Crystal record: TiAlN2 (I41/amd)

TiAlN2 was built from NbAlN2 (I41/amd; itself made from TiNbN2 by substitution) by replacing Nb by Ti.

How was it computed?
The geometry is from r2SCAN (our DFT code, 500 eV cutoff) under symmetry constraints. Values from the hybrid HSE06 (our DFT code) follow a separate relaxation.

Computing times, on virtual CPUs of a shared AMD EPYC server
Method | k-points | One run
r2SCAN (our DFT code) | 12×12×12 | 65 s on 1 CPU
r2SCAN+rVV10 (our DFT code) | 12×12×12 | 82 s on 1 CPU
HSE06 (our DFT code) | 10×10×10 | 52 s on 6 CPUs
PBEsol+DMFT (w2dynamics) | 12×12×12 | not given
One run is the wall time to compute the 8-atom cell from scratch, at fixed geometry with those k-points, plus any analysis of its bands, orbitals and charges, which differs between methods. DMFT's k-points and times are for primitive cells, which can have fewer atoms, and one run covers its bands and all the iterations of its loop.

The resistivity is only the part that phonons cause in a perfect, ordered crystal, by the Boltzmann equation with harmonic phonons and no thermal expansion. In tests, half of 74 compounds measured 1.1 to 2 times r2SCAN's value, or 1.2 to 2.1 times PBEsol's, in part from their defects. A quarter measured more, carbides often several times as much, and a few about a third less than was computed. The mean over directions is the inverse of the mean conductivity, and is near a polycrystal's value. HSE06 tends to make a metal's bands too wide and its moments too large, so a GGA is often nearer to measurement.

Where are the atoms?
The crystal is tetragonal (I41/amd). Its primitive cell in POSCAR format:
TiAlN2
1.0
-2.0768 2.0768 4.1591
2.0768 -2.0768 4.1591
2.0768 2.0768 -4.1591
N Al Ti
4 2 2
Direct
0.762 0.762 0
0.988 0.488 0.5
0.512 0.012 0.5
0.238 0.238 0
0 0 0
0.75 0.25 0.5
0.25 0.75 0.5
0.5 0.5 0

What does the calculation predict?
Property | r2SCAN | HSE06
Formation energy (eV/atom) | −1.562 | −1.453
Volume per atom (Å³) | 8.97 | 8.86
Resistivity from phonons at 300 K (mean over directions), in μΩ cm | 18.3 | n/a

It has no band gap in r2SCAN, and the states at the Fermi level are mainly Ti d. It has none in HSE06 either. Local-orbital LDA in the program SIESTA disagrees on the formation energy, giving −1.993 eV/atom. Dynamical mean-field theory (PBEsol+DMFT in w2dynamics; U = 4.6 eV and J = 0.57 eV on Ti d; a static U of 6 eV on N p) describes the paramagnet at 600 K. Such results depend on U and J, and some true Mott insulators stay metals. The paramagnet is a Fermi liquid. It has a mass enhancement of 1.2 and no large unscreened d moment.

What has been measured?
A sample of this composition has been made, with a cell that fits Fm-3m (Rafaja et al., 2011).

What is known of its stability?
At 0 K, r2SCAN finds no imaginary vibration in a supercell of 512 atoms.